Crystal record: YNi3 (Pm-3m)

This crystal was derived from YPt3 (Pm-3m) by replacing Pt by Ni.

GPAW relaxed the cell in PBEsol, with GPAW's PBE PAW data sets, plane waves to 600 eV, Gaussian smearing of 0.1 eV. A copy was also relaxed with the machine-learned potential PET-OMat-S, r2SCAN+rVV10 (VASP) and AM05 (VASP).

Computing times, on virtual CPUs of a shared Intel Xeon server
Method | k-points | One run
PBEsol (GPAW) | 9×9×9 | 80 s on 2 CPUs
AM05 (VASP) | 9×9×9 | not given
r2SCAN+rVV10 (VASP) | 9×9×9 | not given
PET-OMat-S | n/a | under 1 s on 1 CPU
One run is the wall time to compute the 4-atom cell from scratch, at fixed geometry with those k-points, plus any analysis of its bands, orbitals and charges, which differs between methods.

The Fermi velocity is from interpolated bands, which at times puts it 10 to 20% too low. The density of states is a broadened average over interpolated bands, and can be 20% or more from the value at the Fermi level itself. The spins were started parallel, and another order may lie lower.

Property | Method and value
Formation energy (eV/atom) | PBEsol gives −0.222, PET-OMat-S gives −0.227, r2SCAN+rVV10 gives −0.171, AM05 gives −0.204
Spin moment per atom (μB) | PBEsol gives 0.11, r2SCAN+rVV10 gives 0.12, AM05 gives 0.13
Volume per atom (Å³) | PBEsol gives 13.65, PET-OMat-S gives 14.22, r2SCAN+rVV10 gives 13.85, AM05 gives 13.64
Bulk modulus (GPa) | PET-OMat-S gives 118, AM05 gives 133
Density of states at E_F (states/eV per atom) | PBEsol gives 0.97, r2SCAN+rVV10 gives 0.71, AM05 gives 0.98
Highest phonon at Γ (cm⁻¹) | PBEsol gives 242, PET-OMat-S gives 232
Mean Fermi velocity (10⁵ m/s) | PBEsol gives 2.3, r2SCAN+rVV10 gives 2.8, AM05 gives 2.2

It has no band gap in PBEsol, and the states at the Fermi level are mainly Ni d.

A sample of this composition has been made, with a cell that fits R-3m (Kwiecień et al., 2004).

At 0 K, PBEsol finds no imaginary vibration at the zone centre.

The crystal is cubic (Pm-3m). Its primitive cell in POSCAR format:
YNi3
1.0
3.7936 0 0
0 3.7936 0
0 0 3.7936
Y Ni
1 3
Direct
0 0 0
0.5 0.5 0
0.5 0 0.5
0 0.5 0.5